Relaxed structures: Cd4Zn2S3Te3

Biaxial strain was applied to Cd4Zn2S3Te3 in the (001) plane. Positive strain is tensile. Indices refer to the conventional cell of the ordered crystal (Cm). The atoms and the rest of the lattice relaxed, so that the only stress is the imposed one.

Cd4Zn2S3Te3 (Cm), -1% biaxial strain in the (001) plane, relaxed in HSE06 (VASP):
{"group": "Cm", "cell": {"a": 22.551, "b": 4.212, "c": 6.979, "beta": 90.12}, "sites": [["Cd", "2a", 0.0475, 0.5, 0.9758], ["Cd", "2a", 0.1085, 0, 0.5258], ["Cd", "2a", 0.2148, 0, 0.9783], ["Cd", "2a", 0.2942, 0.5, 0.4796], ["S", "2a", 0.1057, 0, 0.8859], ["S", "2a", 0.4006, 0.5, 0.3701], ["S", "2a", 0.4378, 0, 0.8718], ["Te", "2a", 0.0437, 0.5, 0.3793], ["Te", "2a", 0.2217, 0, 0.3755], ["Te", "2a", 0.2898, 0.5, 0.8791], ["Zn", "2a", 0.3992, 0.5, 0.02], ["Zn", "2a", 0.4363, 0, 0.5208]]}

Cd4Zn2S3Te3 (Cm), -1% biaxial strain in the (001) plane, relaxed in PBEsol (GPAW):
{"group": "Cm", "cell": {"a": 22.246, "b": 4.154, "c": 6.89, "beta": 90.12}, "sites": [["Cd", "2a", 0.0469, 0.5, 0.9759], ["Cd", "2a", 0.1088, 0, 0.5263], ["Cd", "2a", 0.2145, 0, 0.9772], ["Cd", "2a", 0.2949, 0.5, 0.4793], ["S", "2a", 0.1054, 0, 0.8867], ["S", "2a", 0.4014, 0.5, 0.3698], ["S", "2a", 0.4372, 0, 0.8716], ["Te", "2a", 0.0436, 0.5, 0.3793], ["Te", "2a", 0.222, 0, 0.3749], ["Te", "2a", 0.29, 0.5, 0.8789], ["Zn", "2a", 0.3995, 0.5, 0.0205], ["Zn", "2a", 0.4359, 0, 0.5215]]}

Cd4Zn2S3Te3 (Cm), -1% biaxial strain in the (001) plane, relaxed in r2SCAN (VASP):
{"group": "Cm", "cell": {"a": 22.576, "b": 4.196, "c": 6.951, "beta": 90.13}, "sites": [["Cd", "2a", 0.0469, 0.5, 0.9751], ["Cd", "2a", 0.1084, 0, 0.5263], ["Cd", "2a", 0.2149, 0, 0.9773], ["Cd", "2a", 0.2947, 0.5, 0.479], ["S", "2a", 0.1058, 0, 0.8876], ["S", "2a", 0.4009, 0.5, 0.3691], ["S", "2a", 0.4374, 0, 0.8707], ["Te", "2a", 0.043, 0.5, 0.38], ["Te", "2a", 0.2215, 0, 0.3764], ["Te", "2a", 0.2906, 0.5, 0.88], ["Zn", "2a", 0.3996, 0.5, 0.02], ["Zn", "2a", 0.436, 0, 0.5204]]}

Cd4Zn2S3Te3 (Cm), -0.5% biaxial strain in the (001) plane, relaxed in HSE06 (VASP):
{"group": "Cm", "cell": {"a": 22.665, "b": 4.233, "c": 6.952, "beta": 90.12}, "sites": [["Cd", "2a", 0.0477, 0.5, 0.9744], ["Cd", "2a", 0.1084, 0, 0.5244], ["Cd", "2a", 0.215, 0, 0.9772], ["Cd", "2a", 0.2941, 0.5, 0.4784], ["S", "2a", 0.1058, 0, 0.8864], ["S", "2a", 0.4005, 0.5, 0.371], ["S", "2a", 0.4379, 0, 0.8726], ["Te", "2a", 0.0436, 0.5, 0.38], ["Te", "2a", 0.2218, 0, 0.3766], ["Te", "2a", 0.2898, 0.5, 0.88], ["Zn", "2a", 0.3992, 0.5, 0.0199], ["Zn", "2a", 0.4363, 0, 0.521]]}

Cd4Zn2S3Te3 (Cm), -0.5% biaxial strain in the (001) plane, relaxed in PBEsol (GPAW):
{"group": "Cm", "cell": {"a": 22.358, "b": 4.175, "c": 6.862, "beta": 90.13}, "sites": [["Cd", "2a", 0.0471, 0.5, 0.9744], ["Cd", "2a", 0.1087, 0, 0.5247], ["Cd", "2a", 0.2146, 0, 0.9761], ["Cd", "2a", 0.2948, 0.5, 0.4782], ["S", "2a", 0.1055, 0, 0.8873], ["S", "2a", 0.4012, 0.5, 0.3709], ["S", "2a", 0.4373, 0, 0.8726], ["Te", "2a", 0.0434, 0.5, 0.3799], ["Te", "2a", 0.222, 0, 0.3761], ["Te", "2a", 0.29, 0.5, 0.88], ["Zn", "2a", 0.3995, 0.5, 0.0203], ["Zn", "2a", 0.4359, 0, 0.5215]]}

Cd4Zn2S3Te3 (Cm), -0.5% biaxial strain in the (001) plane, relaxed in r2SCAN (VASP):
{"group": "Cm", "cell": {"a": 22.69, "b": 4.217, "c": 6.924, "beta": 90.14}, "sites": [["Cd", "2a", 0.0471, 0.5, 0.9735], ["Cd", "2a", 0.1083, 0, 0.5249], ["Cd", "2a", 0.215, 0, 0.9762], ["Cd", "2a", 0.2947, 0.5, 0.4777], ["S", "2a", 0.1059, 0, 0.8882], ["S", "2a", 0.4009, 0.5, 0.3701], ["S", "2a", 0.4375, 0, 0.8716], ["Te", "2a", 0.0429, 0.5, 0.3806], ["Te", "2a", 0.2215, 0, 0.3776], ["Te", "2a", 0.2906, 0.5, 0.8809], ["Zn", "2a", 0.3995, 0.5, 0.02], ["Zn", "2a", 0.4362, 0, 0.5206]]}

Cd4Zn2S3Te3 (Cm), +0.5% biaxial strain in the (001) plane, relaxed in HSE06 (VASP):
{"group": "Cm", "cell": {"a": 22.893, "b": 4.276, "c": 6.899, "beta": 90.13}, "sites": [["Cd", "2a", 0.048, 0.5, 0.972], ["Cd", "2a", 0.1081, 0, 0.5218], ["Cd", "2a", 0.2152, 0, 0.975], ["Cd", "2a", 0.2939, 0.5, 0.4758], ["S", "2a", 0.1061, 0, 0.8878], ["S", "2a", 0.4002, 0.5, 0.3727], ["S", "2a", 0.4382, 0, 0.8742], ["Te", "2a", 0.0434, 0.5, 0.3815], ["Te", "2a", 0.2218, 0, 0.3788], ["Te", "2a", 0.2897, 0.5, 0.8816], ["Zn", "2a", 0.3991, 0.5, 0.0198], ["Zn", "2a", 0.4363, 0, 0.5211]]}

Cd4Zn2S3Te3 (Cm), +0.5% biaxial strain in the (001) plane, relaxed in PBEsol (GPAW):
{"group": "Cm", "cell": {"a": 22.583, "b": 4.217, "c": 6.806, "beta": 90.14}, "sites": [["Cd", "2a", 0.0475, 0.5, 0.9715], ["Cd", "2a", 0.1084, 0, 0.5219], ["Cd", "2a", 0.2149, 0, 0.9739], ["Cd", "2a", 0.2945, 0.5, 0.4757], ["S", "2a", 0.1057, 0, 0.8887], ["S", "2a", 0.4009, 0.5, 0.3729], ["S", "2a", 0.4376, 0, 0.8744], ["Te", "2a", 0.0432, 0.5, 0.3813], ["Te", "2a", 0.2219, 0, 0.3785], ["Te", "2a", 0.29, 0.5, 0.8819], ["Zn", "2a", 0.3994, 0.5, 0.02], ["Zn", "2a", 0.436, 0, 0.5214]]}

Cd4Zn2S3Te3 (Cm), +0.5% biaxial strain in the (001) plane, relaxed in r2SCAN (VASP):
{"group": "Cm", "cell": {"a": 22.918, "b": 4.26, "c": 6.869, "beta": 90.16}, "sites": [["Cd", "2a", 0.0474, 0.5, 0.9705], ["Cd", "2a", 0.108, 0, 0.522], ["Cd", "2a", 0.2153, 0, 0.974], ["Cd", "2a", 0.2944, 0.5, 0.4753], ["S", "2a", 0.1061, 0, 0.8895], ["S", "2a", 0.4006, 0.5, 0.372], ["S", "2a", 0.4377, 0, 0.8733], ["Te", "2a", 0.0427, 0.5, 0.3818], ["Te", "2a", 0.2215, 0, 0.3799], ["Te", "2a", 0.2906, 0.5, 0.8829], ["Zn", "2a", 0.3994, 0.5, 0.02], ["Zn", "2a", 0.4362, 0, 0.5207]]}

Cd4Zn2S3Te3 (Cm), +1% biaxial strain in the (001) plane, relaxed in HSE06 (VASP):
{"group": "Cm", "cell": {"a": 23.007, "b": 4.297, "c": 6.872, "beta": 90.14}, "sites": [["Cd", "2a", 0.0481, 0.5, 0.9707], ["Cd", "2a", 0.108, 0, 0.5204], ["Cd", "2a", 0.2154, 0, 0.9741], ["Cd", "2a", 0.2938, 0.5, 0.4747], ["S", "2a", 0.1061, 0, 0.8884], ["S", "2a", 0.4001, 0.5, 0.3735], ["S", "2a", 0.4383, 0, 0.8749], ["Te", "2a", 0.0433, 0.5, 0.3822], ["Te", "2a", 0.2218, 0, 0.3799], ["Te", "2a", 0.2897, 0.5, 0.8825], ["Zn", "2a", 0.399, 0.5, 0.0196], ["Zn", "2a", 0.4364, 0, 0.5211]]}

Cd4Zn2S3Te3 (Cm), +1% biaxial strain in the (001) plane, relaxed in PBEsol (GPAW):
{"group": "Cm", "cell": {"a": 22.695, "b": 4.238, "c": 6.779, "beta": 90.15}, "sites": [["Cd", "2a", 0.0476, 0.5, 0.97], ["Cd", "2a", 0.1082, 0, 0.5205], ["Cd", "2a", 0.215, 0, 0.9729], ["Cd", "2a", 0.2944, 0.5, 0.4745], ["S", "2a", 0.1059, 0, 0.8894], ["S", "2a", 0.4008, 0.5, 0.3738], ["S", "2a", 0.4377, 0, 0.8752], ["Te", "2a", 0.0431, 0.5, 0.382], ["Te", "2a", 0.2219, 0, 0.3797], ["Te", "2a", 0.2899, 0.5, 0.8829], ["Zn", "2a", 0.3993, 0.5, 0.0198], ["Zn", "2a", 0.436, 0, 0.5213]]}

Cd4Zn2S3Te3 (Cm), +1% biaxial strain in the (001) plane, relaxed in r2SCAN (VASP):
{"group": "Cm", "cell": {"a": 23.032, "b": 4.281, "c": 6.841, "beta": 90.16}, "sites": [["Cd", "2a", 0.0477, 0.5, 0.9694], ["Cd", "2a", 0.1077, 0, 0.5206], ["Cd", "2a", 0.2156, 0, 0.9729], ["Cd", "2a", 0.2942, 0.5, 0.4741], ["S", "2a", 0.1063, 0, 0.8902], ["S", "2a", 0.4004, 0.5, 0.3728], ["S", "2a", 0.4379, 0, 0.874], ["Te", "2a", 0.0424, 0.5, 0.3827], ["Te", "2a", 0.2214, 0, 0.3811], ["Te", "2a", 0.2908, 0.5, 0.8839], ["Zn", "2a", 0.3996, 0.5, 0.0196], ["Zn", "2a", 0.4359, 0, 0.5207]]}

Cd4Zn2S3Te3 (Cm), +1% biaxial strain in the (001) plane, other dimensions held, relaxed in HSE06 (VASP):
{"group": "Cm", "cell": {"a": 23.007, "b": 4.297, "c": 6.925, "beta": 90.13}, "sites": [["Cd", "2a", 0.0481, 0.5, 0.9718], ["Cd", "2a", 0.1081, 0, 0.5214], ["Cd", "2a", 0.2153, 0, 0.9759], ["Cd", "2a", 0.2938, 0.5, 0.4761], ["S", "2a", 0.1061, 0, 0.8872], ["S", "2a", 0.4, 0.5, 0.3727], ["S", "2a", 0.4383, 0, 0.874], ["Te", "2a", 0.0435, 0.5, 0.3814], ["Te", "2a", 0.2218, 0, 0.3792], ["Te", "2a", 0.2895, 0.5, 0.8817], ["Zn", "2a", 0.3988, 0.5, 0.0197], ["Zn", "2a", 0.4366, 0, 0.521]]}

Cd4Zn2S3Te3 (Cm), +1% biaxial strain in the (001) plane, other dimensions held, relaxed in PBEsol (GPAW):
{"group": "Cm", "cell": {"a": 22.695, "b": 4.238, "c": 6.834, "beta": 90.13}, "sites": [["Cd", "2a", 0.0477, 0.5, 0.9716], ["Cd", "2a", 0.1083, 0, 0.522], ["Cd", "2a", 0.215, 0, 0.9748], ["Cd", "2a", 0.2943, 0.5, 0.4757], ["S", "2a", 0.1059, 0, 0.8885], ["S", "2a", 0.4006, 0.5, 0.3727], ["S", "2a", 0.4378, 0, 0.8741], ["Te", "2a", 0.0434, 0.5, 0.3814], ["Te", "2a", 0.2219, 0, 0.3789], ["Te", "2a", 0.2898, 0.5, 0.8817], ["Zn", "2a", 0.3992, 0.5, 0.0196], ["Zn", "2a", 0.4362, 0, 0.5209]]}

Cd4Zn2S3Te3 (Cm), +1% biaxial strain in the (001) plane, other dimensions held, relaxed in r2SCAN (VASP):
{"group": "Cm", "cell": {"a": 23.032, "b": 4.281, "c": 6.896, "beta": 90.16}, "sites": [["Cd", "2a", 0.0477, 0.5, 0.9707], ["Cd", "2a", 0.1079, 0, 0.5215], ["Cd", "2a", 0.2155, 0, 0.9746], ["Cd", "2a", 0.2943, 0.5, 0.4753], ["S", "2a", 0.1063, 0, 0.8888], ["S", "2a", 0.4003, 0.5, 0.3721], ["S", "2a", 0.438, 0, 0.8734], ["Te", "2a", 0.0426, 0.5, 0.382], ["Te", "2a", 0.2215, 0, 0.38], ["Te", "2a", 0.2906, 0.5, 0.8826], ["Zn", "2a", 0.3992, 0.5, 0.0199], ["Zn", "2a", 0.4362, 0, 0.521]]}
